KY2F7 (Cmmm)

KY2F7 was built from KSc2F7 (Cmmm) by replacing Sc by Y.

Our DFT code relaxed the cell in r2SCAN, with our DFT code's soft PAW datasets, plane waves to 500 eV, Gaussian smearing of 0.02 eV. That geometry also served for the hybrid HSE06 (Quantum ESPRESSO) and the hybrid DD-r2SCANH+SOC (our DFT code). A copy was also relaxed with PBEsol (our DFT code).

Computing times, on virtual CPUs of a shared Intel Xeon server
Method | k-points | One run
r2SCAN (our DFT code) | 5×5×6 | 83 s on 1 CPU
PBEsol (our DFT code) | 5×5×6 | 52 s on 1 CPU
r2SCAN+D3(BJ)-ATM (our DFT code) | 5×5×6 | 2.9 min on 1 CPU
mBEEF (VASP) | 5×5×6 | not given
HSE06 (Quantum ESPRESSO) | 3×3×4 | not given
DD-r2SCANH+SOC (our DFT code) | 3×3×4 | 4.9 min on 4 CPUs
HSE06+BSE (VASP) | 3×3×5 | not given
One run is the wall time to compute the 10-atom cell from scratch, at fixed geometry with those k-points, plus any analysis of its bands, orbitals and charges, which differs between methods. One run of DD-r2SCANH+SOC (our DFT code) leaves out the run for its permittivity. The time of a method with +BSE in its name includes its semilocal bands and screening, but not the run whose gap it borrows.

DD-r2SCANH is a dielectric-dependent global hybrid on r2SCAN, whose share of exact exchange is 1/ε∞. By the cell's electronic permittivity in r2SCAN, 1/ε∞ is 48.3%.

data_KY2F7
_symmetry_space_group_name_H-M 'Cmmm'
_symmetry_Int_Tables_number 65
_cell_length_a 7.002
_cell_length_b 11.176
_cell_length_c 4.328
_cell_angle_alpha 90
_cell_angle_beta 90
_cell_angle_gamma 90
loop_
_atom_site_label
_atom_site_fract_x
_atom_site_fract_y
_atom_site_fract_z
F1 0 0.5 0.5
F2 0 0.2858 0
F3 0.1896 0.1425 0.5
K1 0 0 0
Y1 0 0.3052 0.5

Y has 7 F at 2.18 to 2.25 Å.

At 0 K, r2SCAN finds a vibration that is very soft or unstable, though local-orbital PBEsol in the program SIESTA finds no imaginary vibration at the zone centre.

Property | r2SCAN | HSE06 | PBEsol | DD-r2SCANH+SOC
Band gap (eV) | 7.36 | 8.65 | 6.64 | 12.21
Formation energy (eV/atom) | −4.178 | n/a | −3.887 | n/a
Volume per atom (Å³) | 16.94 | n/a | 16.80 | n/a
Harmonic-mean electron mass (m_e) | 0.613 | n/a | 0.598 | n/a
Mean electronic permittivity | 2.07 | n/a | 2.17 | n/a
Highest TO phonon at Γ (cm⁻¹) | 517 | n/a | 508 | n/a

In r2SCAN the gap is direct; the valence edge is mainly F p; the conduction edge is mainly K s and Y s. Excitons were added by the Bethe-Salpeter equation (HSE06+BSE, in VASP), on PBEsol bands moved rigidly to the gap of HSE06. In tests, such excitons' binding energies lay up to 35% above those of published calculations. The ions are held still. In a polar crystal their screening weakens the real binding, at times severalfold if it is well under 1 eV. The equation's k-mesh and limited bands can put its refractive index 5% off, or 10% near the absorption edge. HSE06's gap is often 1 to 3 eV too narrow in a wide-gap crystal, and about 1 eV in a thin film, which puts the excitons too low by as much, and an index up to 15% too high. In HSE06+BSE, the lowest direct exciton's binding energy is 1.42 eV, the lowest bright exciton's energy is 7.24 eV and the mean refractive index at 589 nm is 1.53. The binding energy counts from the smallest direct gap, and that exciton is dark or weak.